Relaxed structures: Ta2Nb3VC6

In Ta2Nb3VC6, every V atom was replaced by Ti, Hf or W. Each began in the structure of Ta2Nb3VC6, and the atoms and the lattice relaxed within its symmetry.

Ta2Nb3VC6 (P3m1), relaxed in PBEsol (our DFT code):
{"group": "P3m1", "cell": {"a": 3.116, "c": 15.166}, "sites": [["C", "1a", 0, 0, 0.244], ["C", "1a", 0, 0, 0.7559], ["C", "1b", "1/3", "2/3", 0.4149], ["C", "1b", "1/3", "2/3", 0.9242], ["C", "1c", "2/3", "1/3", 0.0744], ["C", "1c", "2/3", "1/3", 0.5864], ["Nb", "1a", 0, 0, 0.5001], ["Nb", "1b", "1/3", "2/3", 0.1582], ["Nb", "1c", "2/3", "1/3", 0.3303], ["Ta", "1b", "1/3", "2/3", 0.6698], ["Ta", "1c", "2/3", "1/3", 0.8417], ["V", "1a", 0, 0, 0]]}

Ta2Nb3VC6 (P3m1), relaxed in LDA (VASP):
{"group": "P3m1", "cell": {"a": 3.113, "c": 15.142}, "sites": [["C", "1a", 0, 0, 0.2436], ["C", "1a", 0, 0, 0.7563], ["C", "1b", "1/3", "2/3", 0.4152], ["C", "1b", "1/3", "2/3", 0.924], ["C", "1c", "2/3", "1/3", 0.073], ["C", "1c", "2/3", "1/3", 0.5876], ["Nb", "1a", 0, 0, 0.5008], ["Nb", "1b", "1/3", "2/3", 0.1574], ["Nb", "1c", "2/3", "1/3", 0.3302], ["Ta", "1b", "1/3", "2/3", 0.6706], ["Ta", "1c", "2/3", "1/3", 0.8419], ["V", "1a", 0, 0, 0.9994]]}

Ta2Nb3TiC6 (P3m1), relaxed in r2SCAN (our DFT code):
{"group": "P3m1", "cell": {"a": 3.15, "c": 15.408}, "sites": [["C", "1a", 0, 0, 0.2478], ["C", "1a", 0, 0, 0.7522], ["C", "1b", "1/3", "2/3", 0.4162], ["C", "1b", "1/3", "2/3", 0.9183], ["C", "1c", "2/3", "1/3", 0.0796], ["C", "1c", "2/3", "1/3", 0.5859], ["Nb", "1a", 0, 0, 0.5003], ["Nb", "1b", "1/3", "2/3", 0.1631], ["Nb", "1c", "2/3", "1/3", 0.332], ["Ta", "1b", "1/3", "2/3", 0.6682], ["Ta", "1c", "2/3", "1/3", 0.8366], ["Ti", "1a", 0, 0, 0.9999]]}

Ta2Nb3TiC6 (P3m1), relaxed in PBEsol (our DFT code):
{"group": "P3m1", "cell": {"a": 3.129, "c": 15.306}, "sites": [["C", "1a", 0, 0, 0.2476], ["C", "1a", 0, 0, 0.7524], ["C", "1b", "1/3", "2/3", 0.4159], ["C", "1b", "1/3", "2/3", 0.9192], ["C", "1c", "2/3", "1/3", 0.0795], ["C", "1c", "2/3", "1/3", 0.5853], ["Nb", "1a", 0, 0, 0.5001], ["Nb", "1b", "1/3", "2/3", 0.163], ["Nb", "1c", "2/3", "1/3", 0.3318], ["Ta", "1b", "1/3", "2/3", 0.6682], ["Ta", "1c", "2/3", "1/3", 0.8369], ["Ti", "1a", 0, 0, 0]]}

Ta2Nb3HfC6 (P3m1), relaxed in PBEsol (our DFT code):
{"group": "P3m1", "cell": {"a": 3.161, "c": 15.489}, "sites": [["C", "1a", 0, 0, 0.2528], ["C", "1a", 0, 0, 0.7473], ["C", "1b", "1/3", "2/3", 0.4175], ["C", "1b", "1/3", "2/3", 0.9116], ["C", "1c", "2/3", "1/3", 0.0872], ["C", "1c", "2/3", "1/3", 0.5838], ["Hf", "1a", 0, 0, 0], ["Nb", "1a", 0, 0, 0.5001], ["Nb", "1b", "1/3", "2/3", 0.17], ["Nb", "1c", "2/3", "1/3", 0.3347], ["Ta", "1b", "1/3", "2/3", 0.6652], ["Ta", "1c", "2/3", "1/3", 0.8299]]}

Ta2Nb3HfC6 (P3m1), relaxed in LDA (VASP):
{"group": "P3m1", "cell": {"a": 3.155, "c": 15.467}, "sites": [["C", "1a", 0, 0, 0.2523], ["C", "1a", 0, 0, 0.7478], ["C", "1b", "1/3", "2/3", 0.4177], ["C", "1b", "1/3", "2/3", 0.9117], ["C", "1c", "2/3", "1/3", 0.0857], ["C", "1c", "2/3", "1/3", 0.585], ["Hf", "1a", 0, 0, 0.9994], ["Nb", "1a", 0, 0, 0.5007], ["Nb", "1b", "1/3", "2/3", 0.1691], ["Nb", "1c", "2/3", "1/3", 0.3344], ["Ta", "1b", "1/3", "2/3", 0.6661], ["Ta", "1c", "2/3", "1/3", 0.8301]]}

Ta2Nb3WC6 (P3m1), relaxed in PBEsol (our DFT code):
{"group": "P3m1", "cell": {"a": 3.131, "c": 15.339}, "sites": [["C", "1a", 0, 0, 0.2476], ["C", "1a", 0, 0, 0.7524], ["C", "1b", "1/3", "2/3", 0.4161], ["C", "1b", "1/3", "2/3", 0.9194], ["C", "1c", "2/3", "1/3", 0.079], ["C", "1c", "2/3", "1/3", 0.5852], ["Nb", "1a", 0, 0, 0.5003], ["Nb", "1b", "1/3", "2/3", 0.1646], ["Nb", "1c", "2/3", "1/3", 0.3321], ["Ta", "1b", "1/3", "2/3", 0.6677], ["Ta", "1c", "2/3", "1/3", 0.8358], ["W", "1a", 0, 0, 0.9997]]}

Ta2Nb3HfC6 (P3m1), held on the lattice of Ta2Nb3VC6, relaxed in r2SCAN (our DFT code):
{"group": "P3m1", "cell": {"a": 3.136, "c": 15.268}, "sites": [["C", "1a", 0, 0, 0.2526], ["C", "1a", 0, 0, 0.7475], ["C", "1b", "1/3", "2/3", 0.4176], ["C", "1b", "1/3", "2/3", 0.9118], ["C", "1c", "2/3", "1/3", 0.0867], ["C", "1c", "2/3", "1/3", 0.584], ["Hf", "1a", 0, 0, 0.9999], ["Nb", "1a", 0, 0, 0.5002], ["Nb", "1b", "1/3", "2/3", 0.1697], ["Nb", "1c", "2/3", "1/3", 0.3346], ["Ta", "1b", "1/3", "2/3", 0.6654], ["Ta", "1c", "2/3", "1/3", 0.83]]}

Ta2Nb3HfC6 (P3m1), held on the lattice of Ta2Nb3VC6, relaxed in PBEsol (our DFT code):
{"group": "P3m1", "cell": {"a": 3.116, "c": 15.166}, "sites": [["C", "1a", 0, 0, 0.2526], ["C", "1a", 0, 0, 0.7475], ["C", "1b", "1/3", "2/3", 0.4174], ["C", "1b", "1/3", "2/3", 0.912], ["C", "1c", "2/3", "1/3", 0.0872], ["C", "1c", "2/3", "1/3", 0.5835], ["Hf", "1a", 0, 0, 0.0001], ["Nb", "1a", 0, 0, 0.5], ["Nb", "1b", "1/3", "2/3", 0.1698], ["Nb", "1c", "2/3", "1/3", 0.3346], ["Ta", "1b", "1/3", "2/3", 0.6652], ["Ta", "1c", "2/3", "1/3", 0.8302]]}
